Relaxed structures: MgZnW2O8

In MgZnW2O8, one O atom in 16 (site 2 of 4) was replaced by F or Cl. All runs used one cell of 24 atoms, in which the atoms and the lattice relaxed.

F substituting for O (site 2 of 4) in MgZnW2O8 (P2), 1 in 16, relaxed in PBE (VASP):
24
Lattice="-4.6533 0.0064 -5.0047 4.8303 -0.0216 -5.0749 4.7589 -5.8072 -0.0436" pbc="T T T"
O 1.376 -2.106 -9.337
O 3.678 -3.647 -8.327
W 4.909 -4.757 -7.551
Mg 2.512 -1.937 -7.587
O 1.357 -3.648 -6.889
O 6.125 -3.626 -6.817
O 1.133 -0.624 -6.623
O 3.842 -5.186 -6.005
O 3.633 -2.149 -5.853
O -1.108 -2.192 -5.795
Zn 2.418 -3.937 -5.136
Zn 7.218 -3.894 -5.05
W 0.102 -1.054 -5.054
W 4.72 -1.007 -4.938
O 1.306 -2.174 -4.285
O 5.861 -5.177 -4.165
O 1.078 -5.17 -4.082
O 3.709 -0.687 -3.428
O -0.923 -0.614 -3.45
O 3.555 -3.596 -3.346
W 4.749 -4.745 -2.657
Mg 2.418 -2.027 -2.534
F 1.172 -0.702 -1.63
O 3.875 -5.24 -1.01

Cl substituting for O (site 2 of 4) in MgZnW2O8 (P2), 1 in 16, relaxed in PBE (VASP):
24
Lattice="-4.7009 0.1423 -4.9655 5.0182 -0.2459 -5.1637 5.0964 -6.1386 -0.1537" pbc="T T T"
O 1.437 -2.174 -9.248
O 4.077 -4.052 -8.475
W 5.298 -5.156 -7.724
Mg 2.644 -1.994 -7.584
O 6.562 -4.075 -6.956
O 1.601 -3.77 -6.983
O 1.223 -0.698 -6.629
O 4.296 -5.516 -6.13
O 3.785 -2.373 -5.906
O -0.964 -2.297 -5.8
Zn 7.763 -4.48 -5.285
Zn 2.805 -4.289 -5.348
W 0.195 -1.095 -5.056
W 4.881 -1.238 -4.952
O 6.214 -5.461 -4.315
O 1.394 -2.16 -4.269
O 1.306 -5.305 -4.17
O 3.824 -3.93 -3.515
O -0.905 -0.627 -3.497
O 3.83 -0.864 -3.445
W 5.081 -5.046 -2.814
Mg 2.733 -2.441 -2.706
Cl 1.449 -0.706 -1.616
O 4.155 -5.549 -1.169
